Relaxed structures: LaHfNO2

In LaHfNO2 at 2.5 GPa, every La atom was replaced by Sc or Lu. Each began in the structure of LaHfNO2, and the atoms and the lattice relaxed at 2.5 GPa within its symmetry.

ScHfNO2 (Imma), at 2.5 GPa, relaxed in r2SCAN (VASP):
{"group": "Imma", "cell": {"a": 5.584, "b": 8.013, "c": 5.354}, "sites": [["Hf", "4b", 0, 0, 0.5], ["N", "4e", 0, 0.25, 0.3458], ["O", "8g", 0.25, 0.0861, 0.75], ["Sc", "4e", 0, 0.25, 0.9689]]}

ScHfNO2 (Imma), at 2.5 GPa, relaxed in PBEsol (VASP):
{"group": "Imma", "cell": {"a": 5.55, "b": 7.977, "c": 5.344}, "sites": [["Hf", "4b", 0, 0, 0.5], ["N", "4e", 0, 0.25, 0.3446], ["O", "8g", 0.25, 0.0876, 0.75], ["Sc", "4e", 0, 0.25, 0.967]]}

LuHfNO2 (Imma), at 2.5 GPa, relaxed in r2SCAN (VASP):
{"group": "Imma", "cell": {"a": 5.576, "b": 8.11, "c": 5.533}, "sites": [["Hf", "4b", 0, 0, 0.5], ["Lu", "4e", 0, 0.25, 0.0255], ["N", "4e", 0, 0.25, 0.63], ["O", "8g", 0.25, 0.0777, 0.25]]}

LuHfNO2 (Imma), at 2.5 GPa, relaxed in PBEsol (VASP):
{"group": "Imma", "cell": {"a": 5.548, "b": 8.079, "c": 5.519}, "sites": [["Hf", "4b", 0, 0, 0.5], ["Lu", "4e", 0, 0.25, 0.0264], ["N", "4e", 0, 0.25, 0.6316], ["O", "8g", 0.25, 0.079, 0.25]]}
